Relaxed structures: Ti3VCN3

In Ti3VCN3, every Ti atom was replaced by Zr or Hf. Each began in the structure of Ti3VCN3, and the atoms and the lattice relaxed within its symmetry.

Ti3VCN3 (Amm2), relaxed in SCAN (VASP):
{"group": "Amm2", "cell": {"a": 2.98, "b": 8.46, "c": 5.964}, "sites": [["C", "2b", 0.5, 0, 0.7539], ["N", "2b", 0.5, 0, 0.2474], ["N", "4d", 0, 0.2496, 0.0004], ["Ti", "2a", 0, 0, 0.5055], ["Ti", "4e", 0.5, 0.2481, 0.7516], ["V", "2a", 0, 0, 0.9891]]}

Zr3VCN3 (Amm2), spin-polarized, relaxed in SCAN (VASP) (doubtful):
{"group": "Amm2", "cell": {"a": 3.202, "b": 9.095, "c": 6.376}, "sites": [["C", "2b", 0.5, 0, 0.7567], ["N", "2b", 0.5, 0, 0.2461], ["N", "4d", 0, 0.2488, 0.0007], ["V", "2a", 0, 0, 0.988], ["Zr", "2a", 0, 0, 0.5053], ["Zr", "4e", 0.5, 0.2499, 0.2513]]}

Hf3VCN3 (Amm2), spin-polarized, relaxed in SCAN (VASP) (doubtful):
{"group": "Amm2", "cell": {"a": 3.153, "b": 8.964, "c": 6.28}, "sites": [["C", "2b", 0.5, 0, 0.7529], ["Hf", "2a", 0, 0, 0.5047], ["Hf", "4e", 0.5, 0.2489, 0.7509], ["N", "2b", 0.5, 0, 0.2497], ["N", "4d", 0, 0.2493, 0.5001], ["V", "2a", 0, 0, 0.9907]]}

Hf3VCN3 (Amm2), held on the lattice of Ti3VCN3, relaxed in PBE (VASP):
{"group": "Amm2", "cell": {"a": 2.989, "b": 8.483, "c": 5.988}, "sites": [["C", "2b", 0.5, 0, 0.7643], ["Hf", "2a", 0, 0, 0.5046], ["Hf", "4e", 0.5, 0.2493, 0.2513], ["N", "2b", 0.5, 0, 0.2381], ["N", "4d", 0, 0.2453, 0.0011], ["V", "2a", 0, 0, 0.9881]]}

Hf3VCN3 (Amm2), held on the lattice of Ti3VCN3, relaxed in SCAN (VASP):
{"group": "Amm2", "cell": {"a": 2.98, "b": 8.459, "c": 5.965}, "sites": [["C", "2b", 0.5, 0, 0.7624], ["Hf", "2a", 0, 0, 0.5049], ["Hf", "4e", 0.5, 0.25, 0.2515], ["N", "2b", 0.5, 0, 0.2387], ["N", "4d", 0, 0.2463, 0.0012], ["V", "2a", 0, 0, 0.9888]]}
